Relaxed structures: W3MoTe8

Biaxial strain was applied to W3MoTe8 in the (0001) plane. Positive strain is tensile. The atoms and the rest of the lattice relaxed, so that the only stress is the imposed one.

W3MoTe8 (P-6m2), -3% biaxial strain in the (0001) plane, relaxed in rev-vdW-DF2 (VASP):
{"group": "P-6m2", "cell": {"a": 3.429, "c": 28.641}, "sites": [["Mo", "1b", 0, 0, 0.5], ["Te", "2g", 0, 0, 0.185], ["Te", "2g", 0, 0, 0.3154], ["Te", "2h", "1/3", "2/3", 0.0652], ["Te", "2h", "1/3", "2/3", 0.4352], ["W", "1a", 0, 0, 0], ["W", "2h", "1/3", "2/3", 0.2502]]}

W3MoTe8 (P-6m2), -1.5% biaxial strain in the (0001) plane, relaxed in rev-vdW-DF2 (VASP):
{"group": "P-6m2", "cell": {"a": 3.482, "c": 28.421}, "sites": [["Mo", "1b", 0, 0, 0.5], ["Te", "2g", 0, 0, 0.1853], ["Te", "2g", 0, 0, 0.3151], ["Te", "2h", "1/3", "2/3", 0.0649], ["Te", "2h", "1/3", "2/3", 0.4354], ["W", "1a", 0, 0, 0], ["W", "2h", "1/3", "2/3", 0.2502]]}

W3MoTe8 (P-6m2), +1.5% biaxial strain in the (0001) plane, relaxed in rev-vdW-DF2 (VASP):
{"group": "P-6m2", "cell": {"a": 3.588, "c": 27.992}, "sites": [["Mo", "1b", 0, 0, 0.5], ["Te", "2g", 0, 0, 0.1858], ["Te", "2g", 0, 0, 0.3146], ["Te", "2h", "1/3", "2/3", 0.0644], ["Te", "2h", "1/3", "2/3", 0.4358], ["W", "1a", 0, 0, 0], ["W", "2h", "1/3", "2/3", 0.2502]]}

W3MoTe8 (P-6m2), +3% biaxial strain in the (0001) plane, relaxed in rev-vdW-DF2 (VASP):
{"group": "P-6m2", "cell": {"a": 3.641, "c": 27.783}, "sites": [["Mo", "1b", 0, 0, 0.5], ["Te", "2g", 0, 0, 0.186], ["Te", "2g", 0, 0, 0.3143], ["Te", "2h", "1/3", "2/3", 0.0642], ["Te", "2h", "1/3", "2/3", 0.436], ["W", "1a", 0, 0, 0], ["W", "2h", "1/3", "2/3", 0.2502]]}

W3MoTe8 (P-6m2), +3% biaxial strain in the (0001) plane, other dimensions held, relaxed in rev-vdW-DF2 (VASP):
{"group": "P-6m2", "cell": {"a": 3.641, "c": 28.206}, "sites": [["Mo", "1b", 0, 0, 0.5], ["Te", "2g", 0, 0, 0.1871], ["Te", "2g", 0, 0, 0.3136], ["Te", "2h", "1/3", "2/3", 0.0633], ["Te", "2h", "1/3", "2/3", 0.4369], ["W", "1a", 0, 0, 0], ["W", "2h", "1/3", "2/3", 0.2503]]}
